Relaxed structures: TiTaWAl

In TiTaWAl, every Al atom was replaced by Cu, Ga or Pt. Each began in the structure of TiTaWAl, and the atoms and the lattice relaxed within its symmetry.

TiTaWAl (F-43m), relaxed in SCAN+rVV10 (VASP):
{"group": "F-43m", "cell": {"a": 6.358}, "sites": [["Al", "4d", 0.25, 0.25, 0.75], ["Ta", "4b", 0, 0, 0.5], ["Ti", "4a", 0, 0, 0], ["W", "4c", 0.25, 0.25, 0.25]]}

TiTaWAl (F-43m), relaxed in rSCAN (GPAW):
{"group": "F-43m", "cell": {"a": 6.395}, "sites": [["Al", "4d", 0.25, 0.25, 0.75], ["Ta", "4b", 0, 0, 0.5], ["Ti", "4a", 0, 0, 0], ["W", "4c", 0.25, 0.25, 0.25]]}

TiTaWCu (F-43m), relaxed in PBEsol (our DFT code):
{"group": "F-43m", "cell": {"a": 6.254}, "sites": [["Cu", "4d", 0.25, 0.25, 0.75], ["Ta", "4b", 0, 0, 0.5], ["Ti", "4a", 0, 0, 0], ["W", "4c", 0.25, 0.25, 0.25]]}

TiTaWCu (F-43m), relaxed in LDA (GPAW):
{"group": "F-43m", "cell": {"a": 6.197}, "sites": [["Cu", "4d", 0.25, 0.25, 0.75], ["Ta", "4b", 0, 0, 0.5], ["Ti", "4a", 0, 0, 0], ["W", "4c", 0.25, 0.25, 0.25]]}

TiTaWCu (F-43m), relaxed in SCAN+rVV10 (VASP):
{"group": "F-43m", "cell": {"a": 6.247}, "sites": [["Cu", "4d", 0.25, 0.25, 0.75], ["Ta", "4b", 0, 0, 0.5], ["Ti", "4a", 0, 0, 0], ["W", "4c", 0.25, 0.25, 0.25]]}

TiTaWCu (F-43m), relaxed in rSCAN (GPAW):
{"group": "F-43m", "cell": {"a": 6.295}, "sites": [["Cu", "4d", 0.25, 0.25, 0.75], ["Ta", "4b", 0, 0, 0.5], ["Ti", "4a", 0, 0, 0], ["W", "4c", 0.25, 0.25, 0.25]]}

TiTaWCu (F-43m), relaxed in HSE06 (our DFT code):
{"group": "F-43m", "cell": {"a": 6.299}, "sites": [["Cu", "4d", 0.25, 0.25, 0.75], ["Ta", "4b", 0, 0, 0.5], ["Ti", "4a", 0, 0, 0], ["W", "4c", 0.25, 0.25, 0.25]]}

TiTaWGa (F-43m), relaxed in PBEsol (our DFT code):
{"group": "F-43m", "cell": {"a": 6.333}, "sites": [["Ga", "4d", 0.25, 0.25, 0.75], ["Ta", "4b", 0, 0, 0.5], ["Ti", "4a", 0, 0, 0], ["W", "4c", 0.25, 0.25, 0.25]]}

TiTaWGa (F-43m), relaxed in LDA (GPAW):
{"group": "F-43m", "cell": {"a": 6.282}, "sites": [["Ga", "4d", 0.25, 0.25, 0.75], ["Ta", "4b", 0, 0, 0.5], ["Ti", "4a", 0, 0, 0], ["W", "4c", 0.25, 0.25, 0.25]]}

TiTaWGa (F-43m), relaxed in SCAN+rVV10 (VASP):
{"group": "F-43m", "cell": {"a": 6.332}, "sites": [["Ga", "4d", 0.25, 0.25, 0.75], ["Ta", "4b", 0, 0, 0.5], ["Ti", "4a", 0, 0, 0], ["W", "4c", 0.25, 0.25, 0.25]]}

TiTaWGa (F-43m), relaxed in rSCAN (GPAW):
{"group": "F-43m", "cell": {"a": 6.372}, "sites": [["Ga", "4d", 0.25, 0.25, 0.75], ["Ta", "4b", 0, 0, 0.5], ["Ti", "4a", 0, 0, 0], ["W", "4c", 0.25, 0.25, 0.25]]}

TiTaWGa (F-43m), relaxed in HSE06 (our DFT code):
{"group": "F-43m", "cell": {"a": 6.37}, "sites": [["Ga", "4d", 0.25, 0.25, 0.75], ["Ta", "4b", 0, 0, 0.5], ["Ti", "4a", 0, 0, 0], ["W", "4c", 0.25, 0.25, 0.25]]}

TiTaWPt (F-43m), relaxed in PBEsol (our DFT code):
{"group": "F-43m", "cell": {"a": 6.329}, "sites": [["Pt", "4d", 0.25, 0.25, 0.75], ["Ta", "4b", 0, 0, 0.5], ["Ti", "4a", 0, 0, 0], ["W", "4c", 0.25, 0.25, 0.25]]}

TiTaWPt (F-43m), relaxed in LDA (GPAW):
{"group": "F-43m", "cell": {"a": 6.279}, "sites": [["Pt", "4d", 0.25, 0.25, 0.75], ["Ta", "4b", 0, 0, 0.5], ["Ti", "4a", 0, 0, 0], ["W", "4c", 0.25, 0.25, 0.25]]}

TiTaWPt (F-43m), relaxed in SCAN+rVV10 (VASP):
{"group": "F-43m", "cell": {"a": 6.311}, "sites": [["Pt", "4d", 0.25, 0.25, 0.75], ["Ta", "4b", 0, 0, 0.5], ["Ti", "4a", 0, 0, 0], ["W", "4c", 0.25, 0.25, 0.25]]}

TiTaWPt (F-43m), relaxed in rSCAN (GPAW):
{"group": "F-43m", "cell": {"a": 6.369}, "sites": [["Pt", "4d", 0.25, 0.25, 0.75], ["Ta", "4b", 0, 0, 0.5], ["Ti", "4a", 0, 0, 0], ["W", "4c", 0.25, 0.25, 0.25]]}

TiTaWPt (F-43m), relaxed in HSE06 (our DFT code):
{"group": "F-43m", "cell": {"a": 6.355}, "sites": [["Pt", "4d", 0.25, 0.25, 0.75], ["Ta", "4b", 0, 0, 0.5], ["Ti", "4a", 0, 0, 0], ["W", "4c", 0.25, 0.25, 0.25]]}

TiTaWGa (F-43m), held on the lattice of TiTaWAl, relaxed in r2SCAN (our DFT code):
{"group": "F-43m", "cell": {"a": 6.396}, "sites": [["Ga", "4d", 0.25, 0.25, 0.75], ["Ta", "4b", 0, 0, 0.5], ["Ti", "4a", 0, 0, 0], ["W", "4c", 0.25, 0.25, 0.25]]}

TiTaWGa (F-43m), held on the lattice of TiTaWAl, relaxed in PBEsol (our DFT code):
{"group": "F-43m", "cell": {"a": 6.359}, "sites": [["Ga", "4d", 0.25, 0.25, 0.75], ["Ta", "4b", 0, 0, 0.5], ["Ti", "4a", 0, 0, 0], ["W", "4c", 0.25, 0.25, 0.25]]}

TiTaWGa (F-43m), held on the lattice of TiTaWAl, relaxed in LDA (GPAW):
{"group": "F-43m", "cell": {"a": 6.306}, "sites": [["Ga", "4d", 0.25, 0.25, 0.75], ["Ta", "4b", 0, 0, 0.5], ["Ti", "4a", 0, 0, 0], ["W", "4c", 0.25, 0.25, 0.25]]}

TiTaWGa (F-43m), held on the lattice of TiTaWAl, relaxed in SCAN+rVV10 (VASP):
{"group": "F-43m", "cell": {"a": 6.358}, "sites": [["Ga", "4d", 0.25, 0.25, 0.75], ["Ta", "4b", 0, 0, 0.5], ["Ti", "4a", 0, 0, 0], ["W", "4c", 0.25, 0.25, 0.25]]}

TiTaWGa (F-43m), held on the lattice of TiTaWAl, relaxed in rSCAN (GPAW):
{"group": "F-43m", "cell": {"a": 6.395}, "sites": [["Ga", "4d", 0.25, 0.25, 0.75], ["Ta", "4b", 0, 0, 0.5], ["Ti", "4a", 0, 0, 0], ["W", "4c", 0.25, 0.25, 0.25]]}

TiTaWGa (F-43m), held on the lattice of TiTaWAl, relaxed in HSE06 (our DFT code):
{"group": "F-43m", "cell": {"a": 6.389}, "sites": [["Ga", "4d", 0.25, 0.25, 0.75], ["Ta", "4b", 0, 0, 0.5], ["Ti", "4a", 0, 0, 0], ["W", "4c", 0.25, 0.25, 0.25]]}
